Relaxed structures: InS

In InS, one S atom in 16 was replaced by Al or Zn. All runs used one cell of 32 atoms, in which the atoms and the lattice relaxed.

InS (Pnnm), relaxed in r2SCAN+SOC:
{"group": "Pnnm", "cell": {"a": 4.705, "b": 10.663, "c": 3.962}, "sites": [["In", "4g", 0.1236, 0.8807, 0], ["S", "4g", 0.0427, 0.3444, 0]]}

Al substituting for S in InS (Pnnm), 1 in 16, relaxed in r2SCAN:
32
Lattice="-0.142 0.01 -7.9101 -7.9784 0.005 -3.8132 0.0005 11.6047 0.0259" pbc="T T T"
S -6.155 1.801 -9.782
S -6.078 9.89 -9.806
In -6.078 4.361 -9.739
In -6.113 7.32 -9.704
In -4.122 10.184 -7.873
In -0.141 1.246 -7.836
S -4.059 4.059 -7.829
S -4.24 7.555 -7.822
In -4.117 1.445 -7.744
S -2.036 1.796 -5.899
In -2.112 4.356 -5.853
In -6.054 7.319 -5.893
S -2.115 9.885 -5.921
S -6.088 1.794 -5.806
In -6.001 4.357 -5.842
In -2.075 7.315 -5.821
S -5.996 9.883 -5.774
In -0.072 10.285 -4.022
In -0.07 1.526 -3.881
S -4.06 4.054 -3.872
S -0.071 4.167 -3.949
S -3.88 7.55 -3.872
S -0.071 7.716 -3.941
In -4 10.179 -3.919
In -4 1.44 -3.79
In -2.049 4.352 -1.957
In -1.997 7.314 -2.009
S -1.96 1.789 -1.924
S -2.051 9.878 -1.889
S 0 4.369 0.008
Al 0 6.677 0.008
In -0.001 10.017 -0.042

Al substituting for S in InS (Pnnm), 1 in 16, relaxed in r2SCAN+SOC:
32
Lattice="-0.1419 0.0115 -7.907 -7.9752 0.0057 -3.8116 0.0004 11.5982 0.0237" pbc="T T T"
S -6.154 1.803 -9.779
S -6.075 9.886 -9.804
In -6.074 4.361 -9.732
In -6.114 7.318 -9.704
In -4.12 10.179 -7.87
In -0.141 1.254 -7.834
S -4.058 4.055 -7.827
S -4.24 7.551 -7.821
In -4.117 1.443 -7.743
S -2.034 1.797 -5.898
In -6.052 7.315 -5.892
S -2.114 9.88 -5.921
S -6.086 1.794 -5.803
In -5.999 4.357 -5.84
In -2.113 4.356 -5.849
In -2.071 7.312 -5.821
S -5.995 9.879 -5.773
In -0.072 10.279 -4.021
In -0.07 1.524 -3.883
S -4.059 4.05 -3.872
S -0.071 4.165 -3.945
S -3.877 7.546 -3.873
S -0.071 7.712 -3.943
In -3.998 10.173 -3.918
In -3.997 1.437 -3.791
In -2.048 4.351 -1.956
In -1.997 7.309 -2.01
S -1.959 1.788 -1.923
S -2.049 9.873 -1.889
S 0 4.366 0.006
Al 0 6.676 0.004
In -0.001 10.021 -0.042

Zn substituting for S in InS (Pnnm), 1 in 16, relaxed in r2SCAN:
32
Lattice="-0.1417 -0.0009 -7.895 -7.9552 -0.0005 -3.806 0.0002 11.6075 0.0089" pbc="T T T"
S -6.095 1.779 -9.757
S -6.134 9.837 -9.845
In -6.064 4.353 -9.74
In -6.098 7.273 -9.691
In -0.141 1.515 -7.872
Zn -0.141 6.663 -7.882
In -4.105 1.449 -7.801
S -4.061 4.075 -7.824
S -4.211 7.581 -7.817
In -4.082 10.189 -7.842
S -2.036 9.837 -5.97
S -2.072 1.779 -5.881
In -2.103 4.354 -5.862
In -6.017 7.272 -5.853
S -6.028 1.776 -5.815
In -5.998 4.353 -5.845
In -2.067 7.273 -5.814
S -6.061 9.836 -5.722
In -0.071 10.225 -3.968
In -3.991 1.449 -3.854
In -0.07 1.469 -3.923
S -4.036 4.075 -3.875
S -0.071 4.09 -3.947
S -3.886 7.582 -3.874
S -0.071 7.647 -3.939
In -4.016 10.19 -3.894
In -2.029 4.353 -1.968
In -2.011 7.272 -1.976
S -1.998 1.777 -1.938
S -1.962 9.837 -1.847
S 0 4.199 -0.001
In 0 10.341 -0.012

Zn substituting for S in InS (Pnnm), 1 in 16, relaxed in r2SCAN+SOC:
32
Lattice="-0.1416 -0.0002 -7.8926 -7.953 -0.0001 -3.8048 0.0001 11.6016 0.0079" pbc="T T T"
S -6.094 1.779 -9.753
S -6.134 9.833 -9.845
In -6.062 4.353 -9.733
In -6.096 7.27 -9.693
In -0.141 1.517 -7.868
Zn -0.141 6.66 -7.882
In -4.105 1.448 -7.798
S -4.06 4.073 -7.821
S -4.211 7.579 -7.815
In -4.076 10.185 -7.841
S -2.035 9.833 -5.971
S -2.072 1.779 -5.878
In -2.102 4.353 -5.857
In -6.017 7.267 -5.855
S -6.025 1.776 -5.814
In -5.996 4.351 -5.841
In -2.067 7.27 -5.818
S -6.062 9.831 -5.721
In -0.071 10.22 -3.967
In -3.989 1.448 -3.852
In -0.07 1.467 -3.923
S -4.035 4.073 -3.874
S -0.071 4.087 -3.945
S -3.884 7.579 -3.874
S -0.071 7.643 -3.939
In -4.02 10.185 -3.895
In -2.029 4.351 -1.964
In -2.008 7.268 -1.979
S -1.999 1.776 -1.938
S -1.958 9.831 -1.847
S 0 4.196 0.001
In 0 10.339 -0.012
